Relaxed structures: In3GaP2Sb2

Biaxial strain was applied to In3GaP2Sb2 in the (0001) plane. Positive strain is tensile. Indices refer to the conventional cell of the ordered crystal (R3m). The atoms and the rest of the lattice relaxed, so that the only stress is the imposed one.

In3GaP2Sb2 (R3m), relaxed in SG4 (VASP):
{"group": "R3m", "cell": {"a": 4.298, "c": 42.289}, "sites": [["Ga", "3a", 0, 0, 0.2572], ["In", "3a", 0, 0, 0.5032], ["In", "3a", 0, 0, 0.7427], ["In", "3a", 0, 0, 0.9976], ["P", "3a", 0, 0, 0.058], ["P", "3a", 0, 0, 0.3128], ["Sb", "3a", 0, 0, 0.5693], ["Sb", "3a", 0, 0, 0.8092]]}

In3GaP2Sb2 (R3m), relaxed in rev-vdW-DF2 (CP2K):
{"group": "R3m", "cell": {"a": 4.376, "c": 42.988}, "sites": [["Ga", "3a", 0, 0, 0.257], ["In", "3a", 0, 0, 0.5031], ["In", "3a", 0, 0, 0.7427], ["In", "3a", 0, 0, 0.9977], ["P", "3a", 0, 0, 0.058], ["P", "3a", 0, 0, 0.3127], ["Sb", "3a", 0, 0, 0.5694], ["Sb", "3a", 0, 0, 0.8094]]}

In3GaP2Sb2 (R3m), +1.2% biaxial strain in the (0001) plane, relaxed in r2SCAN (our DFT code):
{"group": "R3m", "cell": {"a": 4.378, "c": 42.277}, "sites": [["Ga", "3a", 0, 0, 0.7433], ["In", "3a", 0, 0, 0.0025], ["In", "3a", 0, 0, 0.257], ["In", "3a", 0, 0, 0.4974], ["P", "3a", 0, 0, 0.6873], ["P", "3a", 0, 0, 0.9418], ["Sb", "3a", 0, 0, 0.1901], ["Sb", "3a", 0, 0, 0.4307]]}

In3GaP2Sb2 (R3m), +1.2% biaxial strain in the (0001) plane, relaxed in PBEsol (our DFT code):
{"group": "R3m", "cell": {"a": 4.357, "c": 42.052}, "sites": [["Ga", "3a", 0, 0, 0.7432], ["In", "3a", 0, 0, 0.0025], ["In", "3a", 0, 0, 0.2573], ["In", "3a", 0, 0, 0.4973], ["P", "3a", 0, 0, 0.6871], ["P", "3a", 0, 0, 0.9417], ["Sb", "3a", 0, 0, 0.1903], ["Sb", "3a", 0, 0, 0.4306]]}

In3GaP2Sb2 (R3m), +1.2% biaxial strain in the (0001) plane, relaxed in SG4 (VASP):
{"group": "R3m", "cell": {"a": 4.349, "c": 41.991}, "sites": [["Ga", "3a", 0, 0, 0.7431], ["In", "3a", 0, 0, 0.0026], ["In", "3a", 0, 0, 0.2575], ["In", "3a", 0, 0, 0.4972], ["P", "3a", 0, 0, 0.687], ["P", "3a", 0, 0, 0.9418], ["Sb", "3a", 0, 0, 0.1905], ["Sb", "3a", 0, 0, 0.4305]]}

In3GaP2Sb2 (R3m), +1.2% biaxial strain in the (0001) plane, relaxed in HSE06 (our DFT code):
{"group": "R3m", "cell": {"a": 4.376, "c": 42.238}, "sites": [["Ga", "3a", 0, 0, 0.7433], ["In", "3a", 0, 0, 0.0024], ["In", "3a", 0, 0, 0.257], ["In", "3a", 0, 0, 0.4975], ["P", "3a", 0, 0, 0.6872], ["P", "3a", 0, 0, 0.9417], ["Sb", "3a", 0, 0, 0.1901], ["Sb", "3a", 0, 0, 0.4308]]}

In3GaP2Sb2 (R3m), +1.2% biaxial strain in the (0001) plane, relaxed in rev-vdW-DF2 (CP2K):
{"group": "R3m", "cell": {"a": 4.429, "c": 42.712}, "sites": [["Ga", "3a", 0, 0, 0.743], ["In", "3a", 0, 0, 0.0025], ["In", "3a", 0, 0, 0.2575], ["In", "3a", 0, 0, 0.4973], ["P", "3a", 0, 0, 0.687], ["P", "3a", 0, 0, 0.9418], ["Sb", "3a", 0, 0, 0.1904], ["Sb", "3a", 0, 0, 0.4305]]}

In3GaP2Sb2 (R3m), +2.4% biaxial strain in the (0001) plane, relaxed in r2SCAN (our DFT code):
{"group": "R3m", "cell": {"a": 4.43, "c": 42.022}, "sites": [["Ga", "3a", 0, 0, 0.2566], ["In", "3a", 0, 0, 0.5023], ["In", "3a", 0, 0, 0.7428], ["In", "3a", 0, 0, 0.9974], ["P", "3a", 0, 0, 0.0585], ["P", "3a", 0, 0, 0.3129], ["Sb", "3a", 0, 0, 0.5695], ["Sb", "3a", 0, 0, 0.8102]]}

In3GaP2Sb2 (R3m), +2.4% biaxial strain in the (0001) plane, relaxed in PBEsol (our DFT code):
{"group": "R3m", "cell": {"a": 4.408, "c": 41.779}, "sites": [["Ga", "3a", 0, 0, 0.7434], ["In", "3a", 0, 0, 0.0027], ["In", "3a", 0, 0, 0.2575], ["In", "3a", 0, 0, 0.4976], ["P", "3a", 0, 0, 0.6869], ["P", "3a", 0, 0, 0.9415], ["Sb", "3a", 0, 0, 0.19], ["Sb", "3a", 0, 0, 0.4304]]}

In3GaP2Sb2 (R3m), +2.4% biaxial strain in the (0001) plane, relaxed in SG4 (VASP):
{"group": "R3m", "cell": {"a": 4.401, "c": 41.704}, "sites": [["Ga", "3a", 0, 0, 0.7433], ["In", "3a", 0, 0, 0.0028], ["In", "3a", 0, 0, 0.2577], ["In", "3a", 0, 0, 0.4975], ["P", "3a", 0, 0, 0.6868], ["P", "3a", 0, 0, 0.9415], ["Sb", "3a", 0, 0, 0.1901], ["Sb", "3a", 0, 0, 0.4303]]}

In3GaP2Sb2 (R3m), +2.4% biaxial strain in the (0001) plane, relaxed in HSE06 (our DFT code):
{"group": "R3m", "cell": {"a": 4.428, "c": 41.989}, "sites": [["Ga", "3a", 0, 0, 0.7435], ["In", "3a", 0, 0, 0.0026], ["In", "3a", 0, 0, 0.2571], ["In", "3a", 0, 0, 0.4978], ["P", "3a", 0, 0, 0.687], ["P", "3a", 0, 0, 0.9415], ["Sb", "3a", 0, 0, 0.1898], ["Sb", "3a", 0, 0, 0.4307]]}

In3GaP2Sb2 (R3m), +2.4% biaxial strain in the (0001) plane, relaxed in rev-vdW-DF2 (CP2K):
{"group": "R3m", "cell": {"a": 4.481, "c": 42.453}, "sites": [["Ga", "3a", 0, 0, 0.2568], ["In", "3a", 0, 0, 0.5024], ["In", "3a", 0, 0, 0.7423], ["In", "3a", 0, 0, 0.9973], ["P", "3a", 0, 0, 0.0584], ["P", "3a", 0, 0, 0.3132], ["Sb", "3a", 0, 0, 0.5697], ["Sb", "3a", 0, 0, 0.8099]]}

In3GaP2Sb2 (R3m), +3.6% biaxial strain in the (0001) plane, relaxed in r2SCAN (our DFT code):
{"group": "R3m", "cell": {"a": 4.482, "c": 41.774}, "sites": [["Ga", "3a", 0, 0, 0.7436], ["In", "3a", 0, 0, 0.0028], ["In", "3a", 0, 0, 0.2574], ["In", "3a", 0, 0, 0.498], ["P", "3a", 0, 0, 0.6869], ["P", "3a", 0, 0, 0.9413], ["Sb", "3a", 0, 0, 0.1896], ["Sb", "3a", 0, 0, 0.4304]]}

In3GaP2Sb2 (R3m), +3.6% biaxial strain in the (0001) plane, relaxed in PBEsol (our DFT code):
{"group": "R3m", "cell": {"a": 4.46, "c": 41.516}, "sites": [["Ga", "3a", 0, 0, 0.7436], ["In", "3a", 0, 0, 0.0029], ["In", "3a", 0, 0, 0.2576], ["In", "3a", 0, 0, 0.498], ["P", "3a", 0, 0, 0.6867], ["P", "3a", 0, 0, 0.9412], ["Sb", "3a", 0, 0, 0.1897], ["Sb", "3a", 0, 0, 0.4303]]}

In3GaP2Sb2 (R3m), +3.6% biaxial strain in the (0001) plane, relaxed in SG4 (VASP):
{"group": "R3m", "cell": {"a": 4.452, "c": 41.425}, "sites": [["Ga", "3a", 0, 0, 0.2565], ["In", "3a", 0, 0, 0.5021], ["In", "3a", 0, 0, 0.7421], ["In", "3a", 0, 0, 0.997], ["P", "3a", 0, 0, 0.0588], ["P", "3a", 0, 0, 0.3134], ["Sb", "3a", 0, 0, 0.5699], ["Sb", "3a", 0, 0, 0.8102]]}

In3GaP2Sb2 (R3m), +3.6% biaxial strain in the (0001) plane, relaxed in HSE06 (our DFT code):
{"group": "R3m", "cell": {"a": 4.479, "c": 41.751}, "sites": [["Ga", "3a", 0, 0, 0.7437], ["In", "3a", 0, 0, 0.0027], ["In", "3a", 0, 0, 0.2573], ["In", "3a", 0, 0, 0.4982], ["P", "3a", 0, 0, 0.6868], ["P", "3a", 0, 0, 0.9413], ["Sb", "3a", 0, 0, 0.1895], ["Sb", "3a", 0, 0, 0.4306]]}

In3GaP2Sb2 (R3m), +3.6% biaxial strain in the (0001) plane, relaxed in rev-vdW-DF2 (CP2K):
{"group": "R3m", "cell": {"a": 4.534, "c": 42.187}, "sites": [["Ga", "3a", 0, 0, 0.7433], ["In", "3a", 0, 0, 0.0028], ["In", "3a", 0, 0, 0.2579], ["In", "3a", 0, 0, 0.498], ["P", "3a", 0, 0, 0.6866], ["P", "3a", 0, 0, 0.9414], ["Sb", "3a", 0, 0, 0.1898], ["Sb", "3a", 0, 0, 0.4302]]}

In3GaP2Sb2 (R3m), +3.6% biaxial strain in the (0001) plane, other dimensions held, relaxed in r2SCAN (our DFT code):
{"group": "R3m", "cell": {"a": 4.482, "c": 42.541}, "sites": [["Ga", "3a", 0, 0, 0.7434], ["In", "3a", 0, 0, 0.0026], ["In", "3a", 0, 0, 0.2571], ["In", "3a", 0, 0, 0.4978], ["P", "3a", 0, 0, 0.6873], ["P", "3a", 0, 0, 0.9416], ["Sb", "3a", 0, 0, 0.1897], ["Sb", "3a", 0, 0, 0.4306]]}

In3GaP2Sb2 (R3m), +3.6% biaxial strain in the (0001) plane, other dimensions held, relaxed in PBEsol (our DFT code):
{"group": "R3m", "cell": {"a": 4.46, "c": 42.337}, "sites": [["Ga", "3a", 0, 0, 0.7434], ["In", "3a", 0, 0, 0.0026], ["In", "3a", 0, 0, 0.2573], ["In", "3a", 0, 0, 0.4977], ["P", "3a", 0, 0, 0.6871], ["P", "3a", 0, 0, 0.9416], ["Sb", "3a", 0, 0, 0.1898], ["Sb", "3a", 0, 0, 0.4305]]}

In3GaP2Sb2 (R3m), +3.6% biaxial strain in the (0001) plane, other dimensions held, relaxed in SG4 (VASP):
{"group": "R3m", "cell": {"a": 4.452, "c": 42.29}, "sites": [["Ga", "3a", 0, 0, 0.2568], ["In", "3a", 0, 0, 0.5024], ["In", "3a", 0, 0, 0.7425], ["In", "3a", 0, 0, 0.9973], ["P", "3a", 0, 0, 0.0584], ["P", "3a", 0, 0, 0.313], ["Sb", "3a", 0, 0, 0.5696], ["Sb", "3a", 0, 0, 0.81]]}

In3GaP2Sb2 (R3m), +3.6% biaxial strain in the (0001) plane, other dimensions held, relaxed in HSE06 (our DFT code):
{"group": "R3m", "cell": {"a": 4.479, "c": 42.497}, "sites": [["Ga", "3a", 0, 0, 0.7435], ["In", "3a", 0, 0, 0.0025], ["In", "3a", 0, 0, 0.257], ["In", "3a", 0, 0, 0.4979], ["P", "3a", 0, 0, 0.6872], ["P", "3a", 0, 0, 0.9416], ["Sb", "3a", 0, 0, 0.1897], ["Sb", "3a", 0, 0, 0.4307]]}

In3GaP2Sb2 (R3m), +3.6% biaxial strain in the (0001) plane, other dimensions held, relaxed in rev-vdW-DF2 (CP2K):
{"group": "R3m", "cell": {"a": 4.534, "c": 42.99}, "sites": [["Ga", "3a", 0, 0, 0.7432], ["In", "3a", 0, 0, 0.0025], ["In", "3a", 0, 0, 0.2575], ["In", "3a", 0, 0, 0.4977], ["P", "3a", 0, 0, 0.687], ["P", "3a", 0, 0, 0.9417], ["Sb", "3a", 0, 0, 0.1899], ["Sb", "3a", 0, 0, 0.4304]]}
